Relaxed structures: MgZn2O3

In MgZn2O3, every Zn atom was replaced by Co, Cu, Cd or Sn. Each began in the structure of MgZn2O3, and the atoms and the lattice relaxed within its symmetry.

MgZn2O3 (Cmc21), relaxed in PBEsol (VASP):
{"group": "Cmc2_1", "cell": {"a": 3.259, "b": 16.819, "c": 5.193}, "sites": [["Mg", "4a", 0, 0.2779, 0.9978], ["O", "4a", 0, 0.0565, 0.1207], ["O", "4a", 0, 0.2763, 0.6171], ["O", "4a", 0, 0.389, 0.1187], ["Zn", "4a", 0, 0.0548, 0.5036], ["Zn", "4a", 0, 0.3881, 0.501]]}

MgCu2O3 (Cmc21), relaxed in PBEsol (VASP):
{"group": "Cmc2_1", "cell": {"a": 3.256, "b": 15.933, "c": 5.24}, "sites": [["Cu", "4a", 0, 0.0515, 0.492], ["Cu", "4a", 0, 0.3899, 0.4929], ["Mg", "4a", 0, 0.2804, 0.9969], ["O", "4a", 0, 0.0619, 0.1307], ["O", "4a", 0, 0.2736, 0.6225], ["O", "4a", 0, 0.3991, 0.124]]}

MgCd2O3 (Cmc21), relaxed in PBEsol (VASP):
{"group": "Cmc2_1", "cell": {"a": 3.638, "b": 19.613, "c": 4.689}, "sites": [["Cd", "4a", 0, 0.0579, 0.5579], ["Cd", "4a", 0, 0.3793, 0.5559], ["Mg", "4a", 0, 0.274, 0.0335], ["O", "4a", 0, 0.0553, 0.0591], ["O", "4a", 0, 0.2665, 0.5909], ["O", "4a", 0, 0.3756, 0.0618]]}

MgSn2O3 (Cmc21), relaxed in PBEsol (VASP):
{"group": "Cmc2_1", "cell": {"a": 3.328, "b": 21.093, "c": 5.795}, "sites": [["Mg", "4a", 0, 0.2667, 0.9754], ["O", "4a", 0, 0.0695, 0.1879], ["O", "4a", 0, 0.2623, 0.6305], ["O", "4a", 0, 0.361, 0.9497], ["Sn", "4a", 0, 0.078, 0.5515], ["Sn", "4a", 0, 0.3747, 0.564]]}

MgSn2O3 (Cmc21), held on the lattice of MgZn2O3, relaxed in PBEsol (VASP):
{"group": "Cmc2_1", "cell": {"a": 3.259, "b": 16.819, "c": 5.193}, "sites": [["Mg", "4a", 0, 0.2784, 0.9119], ["O", "4a", 0, 0.1365, 0.2556], ["O", "4a", 0, 0.2716, 0.5278], ["O", "4a", 0, 0.3769, 0.1231], ["Sn", "4a", 0, 0.043, 0.5239], ["Sn", "4a", 0, 0.3928, 0.5168]]}
